Relaxed structures: Ga6AlN3As4

Biaxial strain was applied to Ga6AlN3As4 in the (0001) plane. Positive strain is tensile. Indices refer to the conventional cell of the ordered crystal (R3m). The atoms and the rest of the lattice relaxed, so that the only stress is the imposed one.

Ga6AlN3As4 (R3m), relaxed in r2SCAN+D3(BJ) (VASP):
{"group": "R3m", "cell": {"a": 3.657, "c": 63.108}, "sites": [["Al", "3a", 0, 0, 0.7144], ["As", "3a", 0, 0, 0.032], ["As", "3a", 0, 0, 0.3116], ["As", "3a", 0, 0, 0.4733], ["As", "3a", 0, 0, 0.7528], ["Ga", "3a", 0, 0, 0.1562], ["Ga", "3a", 0, 0, 0.2731], ["Ga", "3a", 0, 0, 0.4354], ["Ga", "3a", 0, 0, 0.5676], ["Ga", "3a", 0, 0, 0.862], ["Ga", "3a", 0, 0, 0.9938], ["N", "3a", 0, 0, 0.1869], ["N", "3a", 0, 0, 0.5983], ["N", "3a", 0, 0, 0.8926]]}

Ga6AlN3As4 (R3m), relaxed in PBE+D3(BJ) (CP2K):
{"group": "R3m", "cell": {"a": 3.684, "c": 63.883}, "sites": [["Al", "3a", 0, 0, 0.2855], ["As", "3a", 0, 0, 0.2474], ["As", "3a", 0, 0, 0.5268], ["As", "3a", 0, 0, 0.6885], ["As", "3a", 0, 0, 0.9678], ["Ga", "3a", 0, 0, 0.0059], ["Ga", "3a", 0, 0, 0.1379], ["Ga", "3a", 0, 0, 0.4325], ["Ga", "3a", 0, 0, 0.5646], ["Ga", "3a", 0, 0, 0.7273], ["Ga", "3a", 0, 0, 0.8435], ["N", "3a", 0, 0, 0.1074], ["N", "3a", 0, 0, 0.4018], ["N", "3a", 0, 0, 0.8131]]}

Ga6AlN3As4 (R3m), -1% biaxial strain in the (0001) plane, relaxed in PBEsol (VASP):
{"group": "R3m", "cell": {"a": 3.621, "c": 63.953}, "sites": [["Al", "3a", 0, 0, 0.7147], ["As", "3a", 0, 0, 0.0316], ["As", "3a", 0, 0, 0.3109], ["As", "3a", 0, 0, 0.4734], ["As", "3a", 0, 0, 0.7528], ["Ga", "3a", 0, 0, 0.157], ["Ga", "3a", 0, 0, 0.2724], ["Ga", "3a", 0, 0, 0.436], ["Ga", "3a", 0, 0, 0.5675], ["Ga", "3a", 0, 0, 0.8623], ["Ga", "3a", 0, 0, 0.9938], ["N", "3a", 0, 0, 0.1871], ["N", "3a", 0, 0, 0.5979], ["N", "3a", 0, 0, 0.8925]]}

Ga6AlN3As4 (R3m), -1% biaxial strain in the (0001) plane, relaxed in PBE+D3(BJ) (CP2K):
{"group": "R3m", "cell": {"a": 3.647, "c": 64.214}, "sites": [["Al", "3a", 0, 0, 0.2854], ["As", "3a", 0, 0, 0.2475], ["As", "3a", 0, 0, 0.5268], ["As", "3a", 0, 0, 0.6888], ["As", "3a", 0, 0, 0.968], ["Ga", "3a", 0, 0, 0.0059], ["Ga", "3a", 0, 0, 0.1378], ["Ga", "3a", 0, 0, 0.4325], ["Ga", "3a", 0, 0, 0.5644], ["Ga", "3a", 0, 0, 0.7274], ["Ga", "3a", 0, 0, 0.8433], ["N", "3a", 0, 0, 0.1074], ["N", "3a", 0, 0, 0.4019], ["N", "3a", 0, 0, 0.813]]}

Ga6AlN3As4 (R3m), +1% biaxial strain in the (0001) plane, relaxed in PBEsol (VASP):
{"group": "R3m", "cell": {"a": 3.694, "c": 63.295}, "sites": [["Al", "3a", 0, 0, 0.2855], ["As", "3a", 0, 0, 0.2469], ["As", "3a", 0, 0, 0.5264], ["As", "3a", 0, 0, 0.6886], ["As", "3a", 0, 0, 0.9681], ["Ga", "3a", 0, 0, 0.0063], ["Ga", "3a", 0, 0, 0.1379], ["Ga", "3a", 0, 0, 0.4325], ["Ga", "3a", 0, 0, 0.5644], ["Ga", "3a", 0, 0, 0.7275], ["Ga", "3a", 0, 0, 0.8434], ["N", "3a", 0, 0, 0.1074], ["N", "3a", 0, 0, 0.4019], ["N", "3a", 0, 0, 0.813]]}

Ga6AlN3As4 (R3m), +1% biaxial strain in the (0001) plane, relaxed in PBE+D3(BJ) (CP2K):
{"group": "R3m", "cell": {"a": 3.721, "c": 63.557}, "sites": [["Al", "3a", 0, 0, 0.7144], ["As", "3a", 0, 0, 0.0324], ["As", "3a", 0, 0, 0.3117], ["As", "3a", 0, 0, 0.4733], ["As", "3a", 0, 0, 0.7527], ["Ga", "3a", 0, 0, 0.1562], ["Ga", "3a", 0, 0, 0.2727], ["Ga", "3a", 0, 0, 0.4352], ["Ga", "3a", 0, 0, 0.5675], ["Ga", "3a", 0, 0, 0.862], ["Ga", "3a", 0, 0, 0.994], ["N", "3a", 0, 0, 0.1869], ["N", "3a", 0, 0, 0.5983], ["N", "3a", 0, 0, 0.8926]]}

Ga6AlN3As4 (R3m), +2% biaxial strain in the (0001) plane, relaxed in PBEsol (VASP):
{"group": "R3m", "cell": {"a": 3.731, "c": 62.961}, "sites": [["Al", "3a", 0, 0, 0.2856], ["As", "3a", 0, 0, 0.2469], ["As", "3a", 0, 0, 0.5264], ["As", "3a", 0, 0, 0.6884], ["As", "3a", 0, 0, 0.968], ["Ga", "3a", 0, 0, 0.0064], ["Ga", "3a", 0, 0, 0.1379], ["Ga", "3a", 0, 0, 0.4325], ["Ga", "3a", 0, 0, 0.5646], ["Ga", "3a", 0, 0, 0.7274], ["Ga", "3a", 0, 0, 0.8437], ["N", "3a", 0, 0, 0.1074], ["N", "3a", 0, 0, 0.4018], ["N", "3a", 0, 0, 0.813]]}

Ga6AlN3As4 (R3m), +2% biaxial strain in the (0001) plane, relaxed in r2SCAN+D3(BJ) (VASP):
{"group": "R3m", "cell": {"a": 3.73, "c": 62.534}, "sites": [["Al", "3a", 0, 0, 0.7141], ["As", "3a", 0, 0, 0.0322], ["As", "3a", 0, 0, 0.3119], ["As", "3a", 0, 0, 0.4735], ["As", "3a", 0, 0, 0.753], ["Ga", "3a", 0, 0, 0.1559], ["Ga", "3a", 0, 0, 0.2731], ["Ga", "3a", 0, 0, 0.4351], ["Ga", "3a", 0, 0, 0.5676], ["Ga", "3a", 0, 0, 0.862], ["Ga", "3a", 0, 0, 0.9936], ["N", "3a", 0, 0, 0.1869], ["N", "3a", 0, 0, 0.5984], ["N", "3a", 0, 0, 0.8927]]}

Ga6AlN3As4 (R3m), +2% biaxial strain in the (0001) plane, relaxed in PBE+D3(BJ) (CP2K):
{"group": "R3m", "cell": {"a": 3.758, "c": 63.21}, "sites": [["Al", "3a", 0, 0, 0.2858], ["As", "3a", 0, 0, 0.2472], ["As", "3a", 0, 0, 0.5267], ["As", "3a", 0, 0, 0.688], ["As", "3a", 0, 0, 0.9675], ["Ga", "3a", 0, 0, 0.0061], ["Ga", "3a", 0, 0, 0.138], ["Ga", "3a", 0, 0, 0.4324], ["Ga", "3a", 0, 0, 0.5651], ["Ga", "3a", 0, 0, 0.727], ["Ga", "3a", 0, 0, 0.844], ["N", "3a", 0, 0, 0.1073], ["N", "3a", 0, 0, 0.4016], ["N", "3a", 0, 0, 0.8131]]}

Ga6AlN3As4 (R3m), +2% biaxial strain in the (0001) plane, other dimensions held, relaxed in PBEsol (VASP):
{"group": "R3m", "cell": {"a": 3.731, "c": 63.621}, "sites": [["Al", "3a", 0, 0, 0.2856], ["As", "3a", 0, 0, 0.2469], ["As", "3a", 0, 0, 0.5264], ["As", "3a", 0, 0, 0.6885], ["As", "3a", 0, 0, 0.968], ["Ga", "3a", 0, 0, 0.0063], ["Ga", "3a", 0, 0, 0.1378], ["Ga", "3a", 0, 0, 0.4325], ["Ga", "3a", 0, 0, 0.5645], ["Ga", "3a", 0, 0, 0.7275], ["Ga", "3a", 0, 0, 0.8435], ["N", "3a", 0, 0, 0.1075], ["N", "3a", 0, 0, 0.402], ["N", "3a", 0, 0, 0.8131]]}

Ga6AlN3As4 (R3m), +2% biaxial strain in the (0001) plane, other dimensions held, relaxed in PBE+D3(BJ) (CP2K):
{"group": "R3m", "cell": {"a": 3.758, "c": 63.876}, "sites": [["Al", "3a", 0, 0, 0.2857], ["As", "3a", 0, 0, 0.2472], ["As", "3a", 0, 0, 0.5268], ["As", "3a", 0, 0, 0.6881], ["As", "3a", 0, 0, 0.9675], ["Ga", "3a", 0, 0, 0.006], ["Ga", "3a", 0, 0, 0.138], ["Ga", "3a", 0, 0, 0.4324], ["Ga", "3a", 0, 0, 0.5649], ["Ga", "3a", 0, 0, 0.7271], ["Ga", "3a", 0, 0, 0.8439], ["N", "3a", 0, 0, 0.1075], ["N", "3a", 0, 0, 0.4017], ["N", "3a", 0, 0, 0.8133]]}
